Relaxed structures: PtBiSb

Films of PtBiSb with (001) faces were cut to different thicknesses. Each has the bulk's composition, and bare surfaces. The in-plane lattice was held at the bulk's, and all atoms relaxed.

PtBiSb (P213), relaxed in r2SCAN:
{"group": "P2_13", "cell": {"a": 6.637}, "sites": [["Bi", "4a", 0.1221, 0.8779, 0.3779], ["Pt", "4a", 0.2403, 0.7403, 0.7597], ["Sb", "4a", 0.1241, 0.3759, 0.6241]]}

PtBiSb (P213), relaxed in PBEsol:
{"group": "P2_13", "cell": {"a": 6.592}, "sites": [["Bi", "4a", 0.1211, 0.8789, 0.3789], ["Pt", "4a", 0.2402, 0.7402, 0.7598], ["Sb", "4a", 0.1232, 0.3768, 0.6232]]}

The (001) surface of PtBiSb (P213), 6.6 Å film, relaxed in r2SCAN:
12
Lattice="6.6375 0 0 0 6.6375 0 0 0 17.9945" pbc="T T F"
Bi 0.709 4.023 6.627
Sb 4.02 2.597 6.682
Pt 1.768 1.69 7.574
Pt 4.957 4.833 7.658
Bi 5.894 0.748 7.946
Sb 2.566 5.849 7.981
Bi 2.575 2.571 10.049
Sb 5.884 4.108 10.014
Pt 1.638 5.123 10.337
Pt 5.087 1.629 10.421
Sb 0.701 0.722 11.312
Bi 4.028 5.933 11.368

The (001) surface of PtBiSb (P213), 6.6 Å film, relaxed in PBEsol:
12
Lattice="6.5927 0 0 0 6.5927 0 0 0 17.9945" pbc="T T F"
Bi 0.699 3.989 6.642
Sb 3.994 2.583 6.694
Pt 1.753 1.676 7.577
Pt 4.92 4.804 7.663
Bi 5.86 0.737 7.96
Sb 2.552 5.816 7.989
Bi 2.564 2.56 10.034
Sb 5.848 4.073 10.005
Pt 1.624 5.085 10.332
Pt 5.049 1.62 10.418
Sb 0.698 0.713 11.3
Bi 3.996 5.9 11.353

The (001) surface of PtBiSb (P213), 9.9 Å film, relaxed in r2SCAN:
18
Lattice="6.6375 0 0 0 6.6375 0 0 0 21.2911" pbc="T T F"
Sb 3.563 2.645 6.613
Bi 0.247 3.981 6.567
Pt 1.34 1.653 7.579
Pt 4.522 4.849 7.74
Bi 5.425 0.826 8.046
Sb 2.084 5.792 8.039
Sb 5.885 4.102 9.839
Bi 2.553 2.554 9.877
Pt 1.582 5.049 10.598
Pt 5.056 1.73 10.693
Bi 4.084 5.873 11.414
Sb 0.753 0.783 11.452
Bi 1.212 4.145 13.246
Sb 4.554 2.473 13.252
Pt 2.116 1.53 13.551
Pt 5.298 4.972 13.712
Bi 6.391 0.662 14.724
Sb 3.074 5.964 14.678

The (001) surface of PtBiSb (P213), 9.9 Å film, relaxed in PBEsol:
18
Lattice="6.5927 0 0 0 6.5927 0 0 0 21.2911" pbc="T T F"
Sb 3.433 2.639 6.62
Bi 0.116 3.933 6.589
Pt 1.225 1.644 7.609
Pt 4.382 4.801 7.814
Sb 1.96 5.761 8.037
Bi 5.282 0.807 8.065
Bi 2.551 2.564 9.846
Sb 5.847 4.068 9.849
Pt 1.572 5.021 10.59
Pt 5.02 1.725 10.701
Sb 0.745 0.772 11.442
Bi 4.042 5.86 11.445
Bi 1.311 4.103 13.226
Sb 4.632 2.465 13.254
Pt 2.211 1.505 13.477
Pt 5.368 4.94 13.682
Bi 6.477 0.636 14.702
Sb 3.16 5.936 14.671

The (001) surface of PtBiSb (P213), 13.2 Å film, relaxed in r2SCAN:
24
Lattice="6.6375 0 0 0 6.6375 0 0 0 24.5876" pbc="T T F"
Sb 3.795 2.618 6.631
Bi 0.473 3.962 6.55
Pt 1.55 1.631 7.544
Pt 4.752 4.836 7.709
Sb 2.307 5.783 8.042
Bi 5.649 0.795 8.079
Bi 2.769 2.555 9.837
Sb 6.091 4.091 9.831
Pt 1.792 5.06 10.588
Pt 5.254 1.697 10.712
Bi 4.351 5.803 11.441
Sb 1.041 0.829 11.452
Sb 4.36 2.49 13.136
Bi 1.032 4.153 13.147
Pt 1.935 1.622 13.876
Pt 5.111 4.896 14
Bi 6.088 0.764 14.75
Sb 2.773 5.865 14.757
Bi 2.33 2.524 16.508
Sb 5.626 4.173 16.546
Pt 1.433 5.12 16.879
Pt 4.869 1.688 17.044
Sb 0.476 0.701 17.957
Bi 3.792 5.994 18.038

The (001) surface of PtBiSb (P213), 13.2 Å film, relaxed in PBEsol:
24
Lattice="6.5927 0 0 0 6.5927 0 0 0 24.5876" pbc="T T F"
Bi 0.427 3.919 6.581
Sb 3.737 2.613 6.656
Pt 1.51 1.617 7.58
Pt 4.69 4.798 7.768
Bi 5.583 0.782 8.109
Sb 2.261 5.747 8.065
Bi 2.79 2.555 9.837
Sb 6.093 4.038 9.841
Pt 1.809 5.03 10.603
Pt 5.244 1.678 10.73
Bi 4.351 5.756 11.447
Sb 1.061 0.827 11.458
Sb 4.357 2.469 13.13
Bi 1.055 4.133 13.141
Pt 1.948 1.619 13.857
Pt 5.105 4.859 13.984
Sb 2.797 5.851 14.747
Bi 6.087 0.741 14.751
Bi 2.286 2.514 16.479
Sb 5.558 4.142 16.523
Pt 1.393 5.091 16.82
Pt 4.806 1.679 17.007
Sb 0.441 0.683 17.931
Bi 3.724 5.97 18.006
